Relaxed structures: YNiGeSi

In YNiGeSi, every Ni atom was replaced by Co or Pd. Each began in the structure of YNiGeSi, and the atoms and the lattice relaxed within its symmetry.

YNiGeSi (Cmcm), relaxed in PBEsol (VASP):
{"group": "Cmcm", "cell": {"a": 3.981, "b": 16.524, "c": 4.005}, "sites": [["Ge", "4c", 0, 0.4567, 0.75], ["Ni", "4c", 0, 0.318, 0.75], ["Si", "4c", 0, 0.2505, 0.25], ["Y", "4c", 0, 0.1093, 0.75]]}

YCoGeSi (Cmcm), relaxed in PBEsol (VASP):
{"group": "Cmcm", "cell": {"a": 4.004, "b": 16.397, "c": 3.998}, "sites": [["Co", "4c", 0, 0.3173, 0.25], ["Ge", "4c", 0, 0.4543, 0.25], ["Si", "4c", 0, 0.2503, 0.75], ["Y", "4c", 0, 0.1113, 0.25]]}

YPdGeSi (Cmcm), relaxed in PBEsol (VASP):
{"group": "Cmcm", "cell": {"a": 4.057, "b": 17.143, "c": 4.204}, "sites": [["Ge", "4c", 0, 0.4633, 0.75], ["Pd", "4c", 0, 0.3218, 0.75], ["Si", "4c", 0, 0.2526, 0.25], ["Y", "4c", 0, 0.1059, 0.75]]}

YPdGeSi (Cmcm), held on the lattice of YNiGeSi, relaxed in r2SCAN (VASP):
{"group": "Cmcm", "cell": {"a": 4.016, "b": 16.675, "c": 4.006}, "sites": [["Ge", "4c", 0, 0.4635, 0.25], ["Pd", "4c", 0, 0.3231, 0.25], ["Si", "4c", 0, 0.2501, 0.75], ["Y", "4c", 0, 0.1037, 0.25]]}

YPdGeSi (Cmcm), held on the lattice of YNiGeSi, relaxed in PBEsol (VASP):
{"group": "Cmcm", "cell": {"a": 3.981, "b": 16.524, "c": 4.005}, "sites": [["Ge", "4c", 0, 0.4638, 0.75], ["Pd", "4c", 0, 0.3231, 0.75], ["Si", "4c", 0, 0.2506, 0.25], ["Y", "4c", 0, 0.104, 0.75]]}
